Relaxed structures: CoAl6Si2

In CoAl6Si2, one Si atom in 12 was replaced by Ni, Ge or In. All runs used one cell of 54 atoms, in which the atoms and the lattice relaxed.

CoAl6Si2 (P31m), relaxed in r2SCAN:
{"group": "P31m", "cell": {"a": 6.555, "c": 3.65}, "sites": [["Al", "3c", 0, 0.3749, 0], ["Al", "3c", 0, 0.7544, 0.5001], ["Co", "1a", 0, 0, 0.0001], ["Si", "2b", "1/3", "2/3", 0.4998]]}

CoAl6Si2 (P31m), relaxed in HSE06:
{"group": "P31m", "cell": {"a": 6.557, "c": 3.653}, "sites": [["Al", "3c", 0, 0.3739, 0], ["Al", "3c", 0, 0.7549, 0.5001], ["Co", "1a", 0, 0, 0.0001], ["Si", "2b", "1/3", "2/3", 0.4998]]}

Ni substituting for Si in CoAl6Si2 (P31m), 1 in 12, relaxed in r2SCAN:
{"group": "R3", "cell": {"a": 11.363, "c": 21.779}, "sites": [["Al", "9b", 0.0785, 0.8936, 0.6704], ["Al", "9b", 0.0801, 0.898, 0.8296], ["Al", "9b", 0.0836, 0.8675, 0.4989], ["Al", "9b", 0.0854, 0.8741, 0.3331], ["Al", "9b", 0.087, 0.8776, 0.1664], ["Al", "9b", 0.0884, 0.8758, 0.0014], ["Al", "9b", 0.1578, 0.4159, 0.0837], ["Al", "9b", 0.1623, 0.4115, 0.9149], ["Al", "9b", 0.1631, 0.4159, 0.2489], ["Al", "9b", 0.1633, 0.41, 0.7505], ["Al", "9b", 0.1654, 0.4127, 0.5861], ["Al", "9b", 0.1751, 0.4226, 0.416], ["Co", "9b", 0.0001, 0.3307, 0.6667], ["Co", "9b", 0.0047, 0.3362, 0.5001], ["Ni", "3a", 0, 0, 0.7491], ["Si", "3a", 0, 0, 0.0834], ["Si", "3a", 0, 0, 0.2512], ["Si", "3a", 0, 0, 0.4167], ["Si", "3a", 0, 0, 0.5769], ["Si", "3a", 0, 0, 0.9223], ["Si", "9b", 0.0006, 0.6656, 0.9171], ["Si", "9b", 0.0072, 0.6736, 0.083]]}

Ni substituting for Si in CoAl6Si2 (P31m), 1 in 12, relaxed in PBEsol:
{"group": "R3", "cell": {"a": 11.381, "c": 21.65}, "sites": [["Al", "9b", 0.0775, 0.8893, 0.0037], ["Al", "9b", 0.0784, 0.8923, 0.1628], ["Al", "9b", 0.0831, 0.868, 0.8323], ["Al", "9b", 0.0841, 0.8736, 0.6667], ["Al", "9b", 0.085, 0.8765, 0.5], ["Al", "9b", 0.086, 0.8745, 0.3343], ["Al", "9b", 0.1594, 0.4159, 0.4171], ["Al", "9b", 0.1631, 0.412, 0.2484], ["Al", "9b", 0.1632, 0.4159, 0.5824], ["Al", "9b", 0.1639, 0.4115, 0.0836], ["Al", "9b", 0.165, 0.4134, 0.9191], ["Al", "9b", 0.1745, 0.4235, 0.7494], ["Co", "9b", 0, 0.3314, 0.0002], ["Co", "9b", 0.0037, 0.3358, 0.8333], ["Ni", "3a", 0, 0, 0.0824], ["Si", "3a", 0, 0, 0.2545], ["Si", "3a", 0, 0, 0.4165], ["Si", "3a", 0, 0, 0.5846], ["Si", "3a", 0, 0, 0.7505], ["Si", "3a", 0, 0, 0.911], ["Si", "9b", 0.001, 0.6674, 0.5838], ["Si", "9b", 0.0056, 0.672, 0.4165]]}

Ni substituting for Si in CoAl6Si2 (P31m), 1 in 12, relaxed in HSE06:
{"group": "R3", "cell": {"a": 11.384, "c": 21.696}, "sites": [["Al", "9b", 0.0795, 0.8913, 0.0038], ["Al", "9b", 0.0808, 0.8962, 0.1626], ["Al", "9b", 0.085, 0.868, 0.8323], ["Al", "9b", 0.0865, 0.8751, 0.6665], ["Al", "9b", 0.0874, 0.8779, 0.4999], ["Al", "9b", 0.0887, 0.876, 0.3346], ["Al", "9b", 0.1579, 0.4156, 0.4171], ["Al", "9b", 0.1625, 0.4158, 0.5823], ["Al", "9b", 0.1626, 0.4113, 0.2481], ["Al", "9b", 0.1635, 0.4106, 0.0837], ["Al", "9b", 0.1649, 0.4129, 0.9195], ["Al", "9b", 0.1754, 0.4231, 0.7492], ["Co", "9b", 0.0002, 0.3312, 0.0001], ["Co", "9b", 0.0042, 0.3361, 0.8333], ["Ni", "3a", 0, 0, 0.082], ["Si", "3a", 0, 0, 0.2546], ["Si", "3a", 0, 0, 0.4166], ["Si", "3a", 0, 0, 0.5847], ["Si", "3a", 0, 0, 0.7507], ["Si", "3a", 0, 0, 0.9111], ["Si", "9b", 0.0016, 0.668, 0.5839], ["Si", "9b", 0.0073, 0.6736, 0.4165]]}

Ge substituting for Si in CoAl6Si2 (P31m), 1 in 12, relaxed in r2SCAN:
{"group": "R3", "cell": {"a": 11.364, "c": 21.938}, "sites": [["Al", "9b", 0.0829, 0.8755, 0.9998], ["Al", "9b", 0.0833, 0.8747, 0.1668], ["Al", "9b", 0.0836, 0.8766, 0.5001], ["Al", "9b", 0.0837, 0.8753, 0.3334], ["Al", "9b", 0.0845, 0.8717, 0.8338], ["Al", "9b", 0.0848, 0.8721, 0.666], ["Al", "9b", 0.1614, 0.4132, 0.4168], ["Al", "9b", 0.1636, 0.4158, 0.5827], ["Al", "9b", 0.1637, 0.4158, 0.75], ["Al", "9b", 0.1637, 0.4153, 0.2503], ["Al", "9b", 0.1638, 0.4157, 0.917], ["Al", "9b", 0.1644, 0.4147, 0.0832], ["Co", "9b", 0.0003, 0.3342, 0.8334], ["Co", "9b", 0.0003, 0.334, 0.6666], ["Ge", "3a", 0, 0, 0.7499], ["Si", "3a", 0, 0, 0.0836], ["Si", "3a", 0, 0, 0.2499], ["Si", "3a", 0, 0, 0.4165], ["Si", "3a", 0, 0, 0.5843], ["Si", "3a", 0, 0, 0.916], ["Si", "9b", 0, 0.6667, 0.5833], ["Si", "9b", 0.0007, 0.6668, 0.4167]]}

Ge substituting for Si in CoAl6Si2 (P31m), 1 in 12, relaxed in PBEsol:
{"group": "R3", "cell": {"a": 11.384, "c": 21.825}, "sites": [["Al", "9b", 0.0817, 0.8748, 0.3332], ["Al", "9b", 0.0819, 0.8741, 0.5001], ["Al", "9b", 0.082, 0.8756, 0.8335], ["Al", "9b", 0.0821, 0.8745, 0.6667], ["Al", "9b", 0.0831, 0.8715, 0.1672], ["Al", "9b", 0.0833, 0.8718, 0.9994], ["Al", "9b", 0.162, 0.4132, 0.7501], ["Al", "9b", 0.164, 0.4158, 0.0833], ["Al", "9b", 0.1641, 0.4159, 0.9161], ["Al", "9b", 0.1641, 0.4158, 0.2503], ["Al", "9b", 0.1641, 0.4155, 0.5836], ["Al", "9b", 0.1647, 0.415, 0.4165], ["Co", "9b", 0.0002, 0.3341, 0.1667], ["Co", "9b", 0.0003, 0.3331, 0.3332], ["Ge", "3a", 0, 0, 0.0833], ["Si", "3a", 0, 0, 0.2492], ["Si", "3a", 0, 0, 0.4169], ["Si", "3a", 0, 0, 0.5832], ["Si", "3a", 0, 0, 0.7498], ["Si", "3a", 0, 0, 0.9176], ["Si", "9b", 0.0001, 0.6667, 0.2501], ["Si", "9b", 0.0005, 0.6667, 0.7501]]}

Ge substituting for Si in CoAl6Si2 (P31m), 1 in 12, relaxed in HSE06:
{"group": "R3", "cell": {"a": 11.366, "c": 21.949}, "sites": [["Al", "9b", 0.0837, 0.8759, 0.3332], ["Al", "9b", 0.0841, 0.8752, 0.5001], ["Al", "9b", 0.0843, 0.8768, 0.8334], ["Al", "9b", 0.0843, 0.8756, 0.6667], ["Al", "9b", 0.0851, 0.8724, 0.1671], ["Al", "9b", 0.0855, 0.8727, 0.9995], ["Al", "9b", 0.1611, 0.4129, 0.7501], ["Al", "9b", 0.1633, 0.4156, 0.916], ["Al", "9b", 0.1633, 0.4156, 0.0833], ["Al", "9b", 0.1634, 0.4151, 0.5836], ["Al", "9b", 0.1634, 0.4154, 0.2503], ["Al", "9b", 0.1641, 0.4146, 0.4165], ["Co", "9b", 0.0003, 0.3341, 0.1667], ["Co", "9b", 0.0003, 0.334, 0.9999], ["Ge", "3a", 0, 0, 0.0833], ["Si", "3a", 0, 0, 0.2493], ["Si", "3a", 0, 0, 0.4169], ["Si", "3a", 0, 0, 0.5833], ["Si", "3a", 0, 0, 0.7499], ["Si", "3a", 0, 0, 0.9176], ["Si", "9b", 0, 0.6667, 0.9167], ["Si", "9b", 0.0006, 0.6667, 0.75]]}

In substituting for Si in CoAl6Si2 (P31m), 1 in 12, relaxed in r2SCAN:
{"group": "R3", "cell": {"a": 11.414, "c": 22.015}, "sites": [["Al", "9b", 0.0828, 0.8752, 0.9992], ["Al", "9b", 0.0834, 0.873, 0.167], ["Al", "9b", 0.0845, 0.8767, 0.3335], ["Al", "9b", 0.0848, 0.8802, 0.5007], ["Al", "9b", 0.0885, 0.8678, 0.8336], ["Al", "9b", 0.0898, 0.8684, 0.666], ["Al", "9b", 0.1553, 0.4055, 0.4171], ["Al", "9b", 0.1624, 0.4166, 0.5818], ["Al", "9b", 0.1631, 0.4174, 0.75], ["Al", "9b", 0.1637, 0.4151, 0.251], ["Al", "9b", 0.1644, 0.4164, 0.9172], ["Al", "9b", 0.1654, 0.4133, 0.083], ["Co", "9b", 0.0002, 0.3363, 0.6661], ["Co", "9b", 0.0009, 0.337, 0.8339], ["In", "3a", 0, 0, 0.7496], ["Si", "3a", 0, 0, 0.0833], ["Si", "3a", 0, 0, 0.2496], ["Si", "3a", 0, 0, 0.4168], ["Si", "3a", 0, 0, 0.5882], ["Si", "3a", 0, 0, 0.9127], ["Si", "9b", 0.0001, 0.6659, 0.2499], ["Si", "9b", 0.0003, 0.6668, 0.4166]]}

In substituting for Si in CoAl6Si2 (P31m), 1 in 12, relaxed in PBEsol:
{"group": "R3", "cell": {"a": 11.435, "c": 21.879}, "sites": [["Al", "9b", 0.0816, 0.8751, 0.9992], ["Al", "9b", 0.0824, 0.873, 0.167], ["Al", "9b", 0.0828, 0.8756, 0.3334], ["Al", "9b", 0.083, 0.8788, 0.5008], ["Al", "9b", 0.0867, 0.8676, 0.8337], ["Al", "9b", 0.0879, 0.8681, 0.6659], ["Al", "9b", 0.1562, 0.4059, 0.417], ["Al", "9b", 0.1631, 0.4167, 0.5818], ["Al", "9b", 0.1634, 0.4172, 0.75], ["Al", "9b", 0.1642, 0.4154, 0.251], ["Al", "9b", 0.1647, 0.4165, 0.9172], ["Al", "9b", 0.1656, 0.4137, 0.083], ["Co", "9b", 0.0003, 0.3361, 0.6661], ["Co", "9b", 0.0008, 0.3367, 0.834], ["In", "3a", 0, 0, 0.7496], ["Si", "3a", 0, 0, 0.0833], ["Si", "3a", 0, 0, 0.2495], ["Si", "3a", 0, 0, 0.4169], ["Si", "3a", 0, 0, 0.5882], ["Si", "3a", 0, 0, 0.9125], ["Si", "9b", 0, 0.6661, 0.2499], ["Si", "9b", 0, 0.6666, 0.4166]]}

In substituting for Si in CoAl6Si2 (P31m), 1 in 12, relaxed in HSE06:
{"group": "R3", "cell": {"a": 11.418, "c": 22.01}, "sites": [["Al", "9b", 0.0839, 0.876, 0.9993], ["Al", "9b", 0.0846, 0.8739, 0.167], ["Al", "9b", 0.0853, 0.8769, 0.3335], ["Al", "9b", 0.0854, 0.88, 0.5006], ["Al", "9b", 0.0887, 0.8683, 0.8335], ["Al", "9b", 0.0899, 0.869, 0.6661], ["Al", "9b", 0.1557, 0.4057, 0.4171], ["Al", "9b", 0.1623, 0.4164, 0.5817], ["Al", "9b", 0.163, 0.417, 0.75], ["Al", "9b", 0.1635, 0.4152, 0.251], ["Al", "9b", 0.1638, 0.4161, 0.9172], ["Al", "9b", 0.1649, 0.4132, 0.083], ["Co", "9b", 0.0003, 0.3361, 0.6662], ["Co", "9b", 0.0008, 0.3367, 0.8339], ["In", "3a", 0, 0, 0.7497], ["Si", "3a", 0, 0, 0.0834], ["Si", "3a", 0, 0, 0.2496], ["Si", "3a", 0, 0, 0.4167], ["Si", "3a", 0, 0, 0.5878], ["Si", "3a", 0, 0, 0.9129], ["Si", "9b", 0.0004, 0.667, 0.0833], ["Si", "9b", 0.0006, 0.6673, 0.5833]]}
